Trigonal LaCu3As2 from first principles

LaCu3As2 was built from LaCu3P2 (P-3m1) by replacing P by As.

Structure relaxed by r2SCAN in the program VASP. Also run on that structure: RPA@r2SCAN (VASP). Relaxed separately: PBEsol (VASP) and the machine-learned potential PET-OMat-S.

Computing times, on virtual CPUs of a shared Intel Xeon server
Method | k-points | One run
r2SCAN (VASP) | 11×11×6 | not given
r2SCAN (GPAW) | 11×11×6 | 3.3 min on 6 CPUs
PBEsol (VASP) | 11×11×6 | not given
OFR2 (VASP) | 11×11×6 | not given
HSE06 (VASP) | 10×10×6 | not given
RPA@r2SCAN (VASP) | n/a | not given
PET-OMat-S | n/a | under 1 s on 1 CPU
One run is the wall time to compute the 6-atom cell from scratch, at fixed geometry with those k-points, plus any analysis of its bands, orbitals and charges, which differs between methods. HSE06 (VASP) takes its exact exchange from every second k-point along each axis. The RPA's time for a cell covers about twenty starts of its program, on the primitive cell and several k-meshes, which count as one run.

A machine-learned potential finds that this structure, once disturbed, distorts and gains at least 7 meV per atom. The RPA's numerical error is about 5 meV per atom in a crystal with a clear gap and 15 in one without, or at times three times that, so it doesn't resolve smaller differences.

Trigonal, P-3m1 (No. 164), with a = 4.157 Å, c = 6.970 Å
As 2d (2/3, 1/3, 0.267)
Cu 1b (0, 0, 1/2), 2d (1/3, 2/3, 0.360)
La 1a (0, 0, 0)

Method | Formation energy (eV/atom) | Volume per atom (Å³)
r2SCAN | −0.618 | 17.39
PBEsol | −0.546 | 16.85
RPA@r2SCAN | −0.600 | n/a
PET-OMat-S | −0.513 | 17.55

It has no band gap in r2SCAN. It has none in HSE06 either.

At 0 K, PET-OMat-S finds it unstable against strain.